Relaxed structures: BaCrO4

Films of BaCrO4 with (110) faces were cut to different thicknesses. Each has the bulk's composition, and bare surfaces. Indices refer to the conventional cell of the ordered crystal (I41/amd). The in-plane lattice was held at the bulk's, and all atoms relaxed.

BaCrO4 (I41/amd), relaxed in PBEsol (GPAW):
{"group": "I4_1/amd", "origin": 2, "cell": {"a": 7.858, "c": 6.796}, "sites": [["Ba", "4b", 0, 0.25, 0.375], ["Cr", "4a", 0, 0.25, 0.875], ["O", "16h", 0, 0.0829, 0.7284]]}

BaCrO4 (I41/amd), relaxed in AM05 (SIESTA):
{"group": "I4_1/amd", "origin": 2, "cell": {"a": 7.904, "c": 6.818}, "sites": [["Ba", "4b", 0, 0.25, 0.375], ["Cr", "4a", 0, 0.25, 0.875], ["O", "16h", 0, 0.0838, 0.7284]]}

The (110) surface of BaCrO4 (I41/amd), 5.6 Å film, relaxed in HSE06 (VASP):
12
Lattice="6.543 -0.0005 0 -2.9818 5.824 0 0 0 17.6352" pbc="T T F"
O 5.26 1.602 6.518
O -1.699 4.221 6.518
Cr -1.491 2.912 7.434
Ba 3.271 0 7.504
O 3.7 2.562 8.336
O -0.138 3.262 8.336
O 1.353 0.35 9.3
O 2.209 5.474 9.3
Ba 1.781 2.912 10.131
Cr 0 0 10.201
O -0.208 1.309 11.118
O 3.769 4.514 11.118

The (110) surface of BaCrO4 (I41/amd), 5.6 Å film, relaxed in PBEsol (GPAW):
12
Lattice="6.5131 -0.0001 0 -2.9678 5.7976 0 0 0 17.6352" pbc="T T F"
O 5.238 1.576 6.518
O -1.693 4.221 6.518
Cr -1.484 2.899 7.444
Ba 3.257 0 7.495
O 3.664 2.544 8.352
O -0.119 3.254 8.352
O 1.365 0.355 9.283
O 2.181 5.443 9.283
Ba 1.773 2.899 10.14
Cr 0 0 10.191
O -0.209 1.322 11.118
O 3.755 4.475 11.118

The (110) surface of BaCrO4 (I41/amd), 5.6 Å film, relaxed in r2SCAN (VASP):
12
Lattice="6.5444 0.0184 0 -2.9657 5.8339 0 0 0 17.6352" pbc="T T F"
O 5.282 1.606 6.524
O -1.703 4.247 6.524
Ba 3.272 0.009 7.473
Cr -1.483 2.917 7.457
O 3.691 2.568 8.365
O -0.112 3.285 8.365
O 1.371 0.368 9.27
O 2.208 5.485 9.27
Cr 0 0 10.178
Ba 1.789 2.926 10.162
O -0.22 1.33 11.112
O 3.799 4.523 11.112

The (110) surface of BaCrO4 (I41/amd), 5.6 Å film, relaxed in AM05 (SIESTA):
12
Lattice="6.5468 -0.0075 0 -2.9898 5.8243 0 0 0 17.6352" pbc="T T F"
O 5.271 1.581 6.52
O -1.714 4.236 6.52
Cr -1.495 2.912 7.448
Ba 3.273 -0.004 7.497
O 3.685 2.539 8.353
O -0.128 3.278 8.353
O 1.367 0.366 9.282
O 2.19 5.451 9.282
Ba 1.779 2.908 10.139
Cr 0 0 10.187
O -0.219 1.323 11.115
O 3.776 4.493 11.115

The (110) surface of BaCrO4 (I41/amd), 8.3 Å film, relaxed in HSE06 (VASP):
18
Lattice="6.543 -0.0005 0 -2.9818 5.824 0 0 0 20.4135" pbc="T T F"
O 5.256 1.594 6.5
O -1.695 4.229 6.5
Cr -1.491 2.912 7.412
Ba 3.271 0 7.489
O 3.709 2.562 8.32
O -0.148 3.262 8.32
O 1.301 0.356 9.287
O 2.26 5.467 9.287
Cr 0 0 10.207
Ba 1.781 2.912 10.207
O -0.276 1.321 11.126
O 3.837 4.503 11.126
O 2.971 1.355 12.094
O 0.59 4.469 12.094
Ba -1.491 2.912 12.924
Cr 3.271 0 13.002
O 4.537 0.419 13.913
O -0.976 5.405 13.913

The (110) surface of BaCrO4 (I41/amd), 8.3 Å film, relaxed in PBEsol (GPAW):
18
Lattice="6.5131 -0.0001 0 -2.9678 5.7976 0 0 0 20.4135" pbc="T T F"
O 5.23 1.567 6.501
O -1.685 4.231 6.501
Cr -1.484 2.899 7.421
Ba 3.257 0 7.492
O 3.673 2.547 8.336
O -0.128 3.25 8.336
O 1.314 0.36 9.278
O 2.232 5.437 9.278
Cr 0 0 10.207
Ba 1.773 2.899 10.207
O -0.278 1.333 11.135
O 3.823 4.464 11.135
O 2.951 1.367 12.077
O 0.594 4.43 12.077
Ba -1.484 2.899 12.921
Cr 3.257 0 12.992
O 4.534 0.428 13.913
O -0.988 5.37 13.913

The (110) surface of BaCrO4 (I41/amd), 8.3 Å film, relaxed in r2SCAN (VASP):
18
Lattice="6.5444 0.0184 0 -2.9657 5.8339 0 0 0 20.4135" pbc="T T F"
O 5.272 1.596 6.494
O -1.693 4.257 6.494
Cr -1.483 2.917 7.421
Ba 3.272 0.009 7.47
O 3.699 2.573 8.337
O -0.121 3.279 8.337
O 1.322 0.363 9.274
O 2.257 5.489 9.274
Cr 0 0 10.207
Ba 1.789 2.926 10.207
O -0.279 1.342 11.14
O 3.858 4.51 11.14
O 2.974 1.387 12.077
O 0.605 4.465 12.077
Ba -1.483 2.917 12.943
Cr 3.272 0.009 12.993
O 4.56 0.433 13.92
O -0.982 5.42 13.92

The (110) surface of BaCrO4 (I41/amd), 8.3 Å film, relaxed in AM05 (SIESTA):
18
Lattice="6.5468 -0.0075 0 -2.9898 5.8243 0 0 0 20.4135" pbc="T T F"
O 5.263 1.571 6.5
O -1.706 4.245 6.5
Cr -1.495 2.912 7.422
Ba 3.273 -0.004 7.49
O 3.694 2.542 8.335
O -0.137 3.274 8.335
O 1.316 0.363 9.278
O 2.241 5.454 9.278
Cr 0 0 10.207
Ba 1.779 2.908 10.207
O -0.277 1.337 11.135
O 3.834 4.48 11.135
O 2.977 1.37 12.079
O 0.58 4.447 12.079
Ba -1.495 2.912 12.923
Cr 3.273 -0.004 12.991
O 4.556 0.416 13.913
O -0.999 5.401 13.913

The (110) surface of BaCrO4 (I41/amd), 11.1 Å film, relaxed in HSE06 (VASP):
24
Lattice="6.543 -0.0005 0 -2.9818 5.824 0 0 0 23.1919" pbc="T T F"
O 5.256 1.595 6.496
O -1.695 4.228 6.496
Cr -1.491 2.912 7.409
Ba 3.271 0 7.48
O 3.708 2.562 8.316
O -0.147 3.262 8.316
O 1.308 0.361 9.271
O 2.253 5.463 9.271
Cr 0 0 10.187
Ba 1.781 2.912 10.189
O -0.271 1.314 11.111
O 3.832 4.509 11.111
O 3.001 1.314 12.081
O 0.56 4.509 12.081
Cr 3.271 0 13.005
Ba -1.491 2.912 13.003
O 4.579 0.361 13.92
O -1.018 5.463 13.92
O 0.436 2.562 14.876
O 3.125 3.262 14.876
Ba 0 0 15.712
Cr 1.781 2.912 15.783
O 1.985 1.596 16.696
O 1.576 4.228 16.696

The (110) surface of BaCrO4 (I41/amd), 11.1 Å film, relaxed in PBEsol (GPAW):
24
Lattice="6.5131 -0.0001 0 -2.9678 5.7976 0 0 0 23.1919" pbc="T T F"
O 5.233 1.569 6.504
O -1.688 4.229 6.504
Cr -1.484 2.899 7.426
Ba 3.257 0 7.487
O 3.672 2.546 8.34
O -0.127 3.252 8.34
O 1.32 0.366 9.266
O 2.225 5.432 9.266
Cr 0 0 10.19
Ba 1.773 2.899 10.199
O -0.274 1.327 11.123
O 3.819 4.471 11.123
O 2.983 1.326 12.069
O 0.563 4.471 12.069
Cr 3.257 0 13.002
Ba -1.484 2.899 12.993
O 4.577 0.366 13.925
O -1.031 5.432 13.925
O 0.416 2.546 14.852
O 3.13 3.252 14.852
Ba 0 0 15.705
Cr 1.773 2.899 15.765
O 1.976 1.569 16.688
O 1.569 4.229 16.688

The (110) surface of BaCrO4 (I41/amd), 11.1 Å film, relaxed in r2SCAN (VASP):
24
Lattice="6.5444 0.0184 0 -2.9657 5.8339 0 0 0 23.1919" pbc="T T F"
O 5.274 1.597 6.492
O -1.695 4.255 6.492
Cr -1.483 2.917 7.421
Ba 3.272 0.009 7.456
O 3.699 2.571 8.336
O -0.12 3.281 8.336
O 1.328 0.37 9.251
O 2.25 5.482 9.251
Cr 0 0 10.178
Ba 1.789 2.926 10.2
O -0.276 1.335 11.117
O 3.855 4.518 11.117
O 2.996 1.344 12.075
O 0.583 4.508 12.075
Cr 3.272 0.009 13.014
Ba -1.483 2.917 12.992
O 4.6 0.379 13.94
O -1.022 5.473 13.94
O 0.426 2.562 14.856
O 3.152 3.29 14.856
Ba 0 0 15.736
Cr 1.789 2.926 15.771
O 2.002 1.588 16.7
O 1.577 4.264 16.7

The (110) surface of BaCrO4 (I41/amd), 11.1 Å film, relaxed in AM05 (SIESTA):
24
Lattice="6.5468 -0.0075 0 -2.9898 5.8243 0 0 0 23.1919" pbc="T T F"
O 5.264 1.573 6.498
O -1.707 4.244 6.498
Cr -1.495 2.912 7.421
Ba 3.273 -0.004 7.48
O 3.693 2.542 8.333
O -0.136 3.275 8.333
O 1.322 0.37 9.262
O 2.235 5.447 9.262
Cr 0 0 10.186
Ba 1.779 2.908 10.195
O -0.274 1.329 11.119
O 3.831 4.487 11.119
O 3 1.326 12.073
O 0.557 4.491 12.073
Cr 3.273 -0.004 13.006
Ba -1.495 2.912 12.997
O 4.595 0.366 13.93
O -1.038 5.451 13.93
O 0.419 2.545 14.859
O 3.138 3.271 14.859
Ba 0 0 15.711
Cr 1.779 2.908 15.771
O 1.991 1.577 16.694
O 1.566 4.24 16.694
